Relaxed structures: ZnTa2O6

A uniaxial stress strained ZnTa2O6 along [110]. Positive strain is tensile. The atoms and the rest of the lattice relaxed, so that the only stress is the imposed one.

ZnTa2O6 (P42/mnm), -0.8% uniaxial strain along [110], relaxed in PBE (VASP):
{"group": "Cmmm", "cell": {"a": 6.735, "b": 6.785, "c": 9.29}, "sites": [["O", "4g", 0.1891, 0.5, 0], ["O", "4j", 0, 0.1878, 0.5], ["O", "8n", 0, 0.2054, 0.1787], ["O", "8o", 0.2043, 0.5, 0.3222], ["Ta", "4k", 0, 0, 0.3321], ["Ta", "4l", 0, 0.5, 0.168], ["Zn", "2a", 0, 0, 0], ["Zn", "2c", 0, 0.5, 0.5]]}

ZnTa2O6 (P42/mnm), -1.6% uniaxial strain along [110], relaxed in PBE (VASP):
{"group": "Cmmm", "cell": {"a": 6.68, "b": 6.781, "c": 9.323}, "sites": [["O", "4g", 0.1902, 0.5, 0], ["O", "4j", 0, 0.1877, 0.5], ["O", "8n", 0, 0.2056, 0.1791], ["O", "8o", 0.2033, 0.5, 0.3227], ["Ta", "4k", 0, 0, 0.3326], ["Ta", "4l", 0, 0.5, 0.1676], ["Zn", "2a", 0, 0, 0], ["Zn", "2c", 0, 0.5, 0.5]]}

ZnTa2O6 (P42/mnm), -2.4% uniaxial strain along [110], relaxed in PBE (VASP):
{"group": "Cmmm", "cell": {"a": 6.626, "b": 6.777, "c": 9.358}, "sites": [["O", "4g", 0.1913, 0.5, 0], ["O", "4j", 0, 0.1877, 0.5], ["O", "8n", 0, 0.2058, 0.1796], ["O", "8o", 0.2024, 0.5, 0.3231], ["Ta", "4k", 0, 0, 0.3331], ["Ta", "4l", 0, 0.5, 0.1673], ["Zn", "2a", 0, 0, 0], ["Zn", "2c", 0, 0.5, 0.5]]}

ZnTa2O6 (P42/mnm), -2.4% uniaxial strain along [110], other dimensions held, relaxed in PBE (VASP):
{"group": "Cmmm", "cell": {"a": 6.626, "b": 6.789, "c": 9.259}, "sites": [["O", "4g", 0.1918, 0.5, 0], ["O", "4j", 0, 0.1879, 0.5], ["O", "8n", 0, 0.2061, 0.1787], ["O", "8o", 0.2025, 0.5, 0.3241], ["Ta", "4k", 0, 0, 0.3326], ["Ta", "4l", 0, 0.5, 0.1677], ["Zn", "2a", 0, 0, 0], ["Zn", "2c", 0, 0.5, 0.5]]}
